Relaxed structures: Sr2CaAu

Films of Sr2CaAu were cut with (001), (010), (100) or (110) faces. Each has the bulk's composition, and bare surfaces. Indices refer to the conventional cell of the ordered crystal (Pnma). The in-plane lattice was held at the bulk's, and all atoms relaxed.

Sr2CaAu (Pnma), relaxed in r2SCAN+D3(BJ):
{"group": "Pnma", "cell": {"a": 7.98, "b": 10.458, "c": 7.179}, "sites": [["Au", "4c", 0.1266, 0.75, 0.9714], ["Ca", "4c", 0.0432, 0.25, 0.6585], ["Sr", "8d", 0.1744, 0.0677, 0.1718]]}

The (001) surface of Sr2CaAu (Pnma), 10.7 Å film, relaxed in r2SCAN:
24
Lattice="8.0141 0 0 0 10.6146 0 0 0 22.5133" pbc="T T F"
Sr 2.835 5.782 6.433
Sr 2.835 10.14 6.433
Ca 0.327 2.654 6.782
Au 4.868 7.961 7.643
Au 3.002 2.654 7.912
Ca 7.702 7.961 8.655
Sr 5.465 0.701 8.901
Sr 5.465 4.606 8.901
Sr 1.45 0.737 10.066
Sr 1.45 4.571 10.066
Ca 3.548 7.961 10.134
Au 7.079 2.654 11.038
Au 0.935 7.961 11.475
Ca 4.466 2.654 12.379
Sr 6.564 6.044 12.447
Sr 6.564 9.878 12.447
Sr 2.549 6.008 13.612
Sr 2.549 9.914 13.612
Ca 0.313 2.654 13.858
Au 5.012 7.961 14.601
Au 3.147 2.654 14.871
Ca 7.687 7.961 15.732
Sr 5.179 0.474 16.08
Sr 5.179 4.833 16.08

The (001) surface of Sr2CaAu (Pnma), 10.7 Å film, relaxed in PBEsol:
24
Lattice="7.9606 0 0 0 10.3042 0 0 0 22.5133" pbc="T T F"
Sr 2.802 5.596 6.512
Sr 2.802 9.861 6.512
Ca 0.277 2.576 6.945
Au 4.839 7.728 7.714
Au 2.974 2.576 7.972
Ca 7.674 7.728 8.673
Sr 5.419 0.642 8.928
Sr 5.419 4.51 8.928
Sr 1.447 0.682 10.095
Sr 1.447 4.47 10.095
Ca 3.556 7.728 10.209
Au 7.036 2.576 11.021
Au 0.924 7.728 11.492
Ca 4.405 2.576 12.304
Sr 6.514 5.834 12.418
Sr 6.514 9.623 12.418
Sr 2.541 5.794 13.585
Sr 2.541 9.662 13.585
Ca 0.287 2.576 13.84
Au 4.987 7.728 14.541
Au 3.122 2.576 14.799
Ca 7.684 7.728 15.568
Sr 5.159 0.444 16.001
Sr 5.159 4.708 16.001

The (001) surface of Sr2CaAu (Pnma), 10.7 Å film, relaxed in r2SCAN+D3(BJ):
24
Lattice="7.98 0 0 0 10.4573 0 0 0 22.5133" pbc="T T F"
Sr 2.854 5.667 6.42
Sr 2.854 10.019 6.42
Ca 0.29 2.614 6.803
Au 4.86 7.843 7.669
Au 2.988 2.614 7.916
Ca 7.701 7.843 8.605
Sr 5.444 0.676 8.921
Sr 5.444 4.553 8.921
Sr 1.445 0.711 10.069
Sr 1.445 4.517 10.069
Ca 3.559 7.843 10.165
Au 7.053 2.614 11.073
Au 0.927 7.843 11.44
Ca 4.422 2.614 12.349
Sr 6.535 5.94 12.444
Sr 6.535 9.746 12.444
Sr 2.536 5.904 13.593
Sr 2.536 9.782 13.593
Ca 0.279 2.614 13.909
Au 4.992 7.843 14.597
Au 3.12 2.614 14.844
Ca 7.69 7.843 15.71
Sr 5.126 0.438 16.093
Sr 5.126 4.791 16.093

The (010) surface of Sr2CaAu (Pnma), 10.3 Å film, relaxed in r2SCAN+D3(BJ):
16
Lattice="7.1797 0 0 0 7.98 0 0 0 21.9314" pbc="T T F"
Sr 4.887 2.788 6.583
Sr 5.882 6.778 6.583
Ca 1.238 3.658 8.141
Ca 2.352 7.648 8.141
Au 6.896 1.073 8.562
Au 3.874 5.063 8.562
Sr 4.732 2.528 10.36
Sr 6.038 6.518 10.36
Sr 1.142 1.463 11.571
Sr 2.448 5.453 11.571
Au 3.306 2.917 13.37
Au 0.284 6.907 13.37
Ca 4.828 0.332 13.791
Ca 5.942 4.322 13.791
Sr 1.298 1.202 15.348
Sr 2.292 5.192 15.348

The (100) surface of Sr2CaAu (Pnma), 11.9 Å film, relaxed in r2SCAN:
24
Lattice="10.6146 0 0 0 7.2349 0 0 0 23.7472" pbc="T T F"
Sr 0.513 2.64 6.446
Sr 4.794 2.64 6.446
Au 7.961 3.632 7.16
Ca 2.654 6.203 7.56
Ca 7.961 1.058 8.367
Au 2.654 3.465 8.697
Sr 6.033 4.855 9.35
Sr 9.889 4.855 9.35
Sr 0.733 1.288 10.443
Sr 4.574 1.288 10.443
Au 7.961 6.968 10.941
Ca 2.654 4.829 11.41
Ca 7.961 2.406 12.337
Au 2.654 0.267 12.806
Sr 6.041 5.947 13.304
Sr 9.881 5.947 13.304
Sr 0.726 2.379 14.397
Sr 4.581 2.379 14.397
Au 7.961 3.77 15.05
Ca 2.654 6.177 15.381
Ca 7.961 1.032 16.187
Au 2.654 3.603 16.587
Sr 5.82 4.595 17.301
Sr 10.102 4.595 17.301

The (100) surface of Sr2CaAu (Pnma), 11.9 Å film, relaxed in PBEsol:
24
Lattice="10.3042 0 0 0 7.1057 0 0 0 23.7472" pbc="T T F"
Sr 0.459 2.681 6.458
Sr 4.694 2.681 6.458
Au 7.728 3.529 7.296
Ca 2.576 6.122 7.619
Ca 7.728 0.842 8.231
Au 2.576 3.386 8.726
Sr 5.823 4.697 9.448
Sr 9.634 4.697 9.448
Sr 0.675 1.207 10.434
Sr 4.477 1.207 10.434
Au 7.728 6.86 10.923
Ca 2.576 4.707 11.443
Ca 7.728 2.399 12.304
Au 2.576 0.245 12.825
Sr 5.827 5.899 13.313
Sr 9.629 5.899 13.313
Sr 0.671 2.408 14.299
Sr 4.482 2.408 14.299
Au 7.728 3.72 15.022
Ca 2.576 6.263 15.516
Ca 7.728 0.983 16.128
Au 2.576 3.577 16.451
Sr 5.611 4.425 17.29
Sr 9.846 4.425 17.29

The (100) surface of Sr2CaAu (Pnma), 11.9 Å film, relaxed in r2SCAN+D3(BJ):
24
Lattice="10.4573 0 0 0 7.1797 0 0 0 23.7472" pbc="T T F"
Sr 0.488 2.664 6.421
Sr 4.741 2.664 6.421
Au 7.843 3.59 7.206
Ca 2.614 6.188 7.563
Ca 7.843 0.945 8.281
Au 2.614 3.446 8.705
Sr 5.923 4.779 9.396
Sr 9.763 4.779 9.396
Sr 0.704 1.254 10.438
Sr 4.524 1.254 10.438
Au 7.843 6.933 10.928
Ca 2.614 4.768 11.429
Ca 7.843 2.412 12.318
Au 2.614 0.246 12.819
Sr 5.933 5.926 13.31
Sr 9.753 5.926 13.31
Sr 0.695 2.4 14.351
Sr 4.534 2.4 14.351
Au 7.843 3.734 15.043
Ca 2.614 6.235 15.466
Ca 7.843 0.992 16.185
Au 2.614 3.59 16.541
Sr 5.716 4.516 17.326
Sr 9.97 4.516 17.326

The (110) surface of Sr2CaAu (Pnma), 9.4 Å film, relaxed in r2SCAN:
24
Lattice="7.2349 0 0 0 13.2994 0 0 0 21.0833" pbc="T T F"
Sr 4.639 5.109 6.558
Au 6.979 3.047 7.014
Sr 6.012 13.21 6.989
Ca 6.124 8.765 7.157
Sr 2.526 10.794 7.379
Ca 2.318 1.739 7.651
Au 3.543 7.91 8.279
Sr 1.118 5.615 8.41
Au 3.894 13.242 9.37
Sr 5.754 2.587 9.7
Ca 4.873 6.424 10.411
Sr 5.13 10.525 10.351
Sr 1.512 8.617 10.733
Ca 1.255 12.718 10.673
Sr 2.136 3.256 11.384
Au 0.276 5.9 11.713
Sr 4.735 0.228 12.673
Au 7.161 11.233 12.804
Ca 5.935 4.105 13.432
Sr 6.144 8.348 13.704
Ca 2.506 10.378 13.927
Au 3.362 2.796 14.07
Sr 2.395 5.933 14.095
Sr 1.021 0.734 14.525

The (110) surface of Sr2CaAu (Pnma), 9.4 Å film, relaxed in PBEsol:
24
Lattice="7.1057 0 0 0 13.021 0 0 0 21.0833" pbc="T T F"
Sr 4.544 5.104 6.637
Au 6.843 3.032 7.04
Sr 5.936 12.96 7.061
Ca 6.068 8.656 7.241
Sr 2.518 10.648 7.385
Ca 2.31 1.763 7.663
Au 3.485 7.82 8.329
Sr 1.088 5.517 8.458
Au 3.831 13.01 9.412
Sr 5.684 2.593 9.726
Sr 4.932 10.251 10.386
Ca 4.724 6.291 10.459
Ca 1.171 12.451 10.624
Sr 1.379 8.491 10.697
Sr 2.131 3.127 11.357
Au 0.278 5.732 11.671
Sr 4.641 0.204 12.626
Au 7.038 10.922 12.754
Ca 5.862 3.958 13.42
Sr 6.071 8.093 13.699
Ca 2.515 10.086 13.842
Au 3.29 2.689 14.043
Sr 2.384 5.782 14.023
Sr 0.991 0.617 14.446

The (110) surface of Sr2CaAu (Pnma), 9.4 Å film, relaxed in r2SCAN+D3(BJ):
24
Lattice="7.1797 0 0 0 13.1549 0 0 0 21.0833" pbc="T T F"
Sr 4.586 5.095 6.558
Au 6.925 3.047 7.024
Sr 5.978 13.079 6.995
Ca 6.104 8.703 7.153
Sr 2.509 10.695 7.354
Ca 2.318 1.747 7.639
Au 3.531 7.859 8.308
Sr 1.104 5.579 8.435
Au 3.864 13.115 9.381
Sr 5.715 2.586 9.712
Sr 5.064 10.381 10.342
Ca 4.806 6.348 10.444
Ca 1.216 12.587 10.639
Sr 1.474 8.554 10.741
Sr 2.125 3.194 11.371
Au 0.274 5.819 11.702
Sr 4.694 0.201 12.648
Au 7.121 11.076 12.775
Ca 5.908 4.033 13.444
Sr 6.099 8.239 13.729
Ca 2.514 10.232 13.93
Au 3.335 2.732 14.059
Sr 2.388 5.856 14.089
Sr 0.996 0.685 14.525
